Relaxed structures: Ba4GeP

One point defect at a time was put into Ba4GeP: P vacancy; Ge vacancy. The perfect cell has 24 atoms. Its lattice was held, and the atoms relaxed.

A neutral P vacancy in Ba4GeP (Fddd), 24-atom cell, relaxed in PBEsol:
{"group": "C222", "cell": {"a": 10.919, "b": 15.428, "c": 10.893}, "sites": [["Ba", "8l", 0.0025, 0.3757, 0.2549], ["Ba", "8l", 0.0037, 0.1305, 0.2563], ["Ba", "8l", 0.242, 0.37, 0.004], ["Ba", "8l", 0.2457, 0.3759, 0.4976], ["Ge", "2b", 0, 0.5, 0], ["Ge", "2d", 0, 0, 0.5], ["Ge", "4k", 0.25, 0.25, 0.7511], ["P", "2c", 0, 0.5, 0.5], ["P", "4k", 0.25, 0.25, 0.2521]]}

A neutral Ge vacancy in Ba4GeP (Fddd), 24-atom cell, relaxed in PBEsol:
{"group": "C222", "cell": {"a": 10.919, "b": 15.428, "c": 10.893}, "sites": [["Ba", "8l", 0.0027, 0.3762, 0.7487], ["Ba", "8l", 0.0039, 0.1295, 0.7607], ["Ba", "8l", 0.2371, 0.3713, 0.5044], ["Ba", "8l", 0.2495, 0.1241, 0.9981], ["Ge", "2b", 0, 0.5, 0], ["Ge", "4k", 0.25, 0.25, 0.2543], ["P", "2a", 0, 0, 0], ["P", "2c", 0, 0.5, 0.5], ["P", "4k", 0.25, 0.25, 0.75]]}
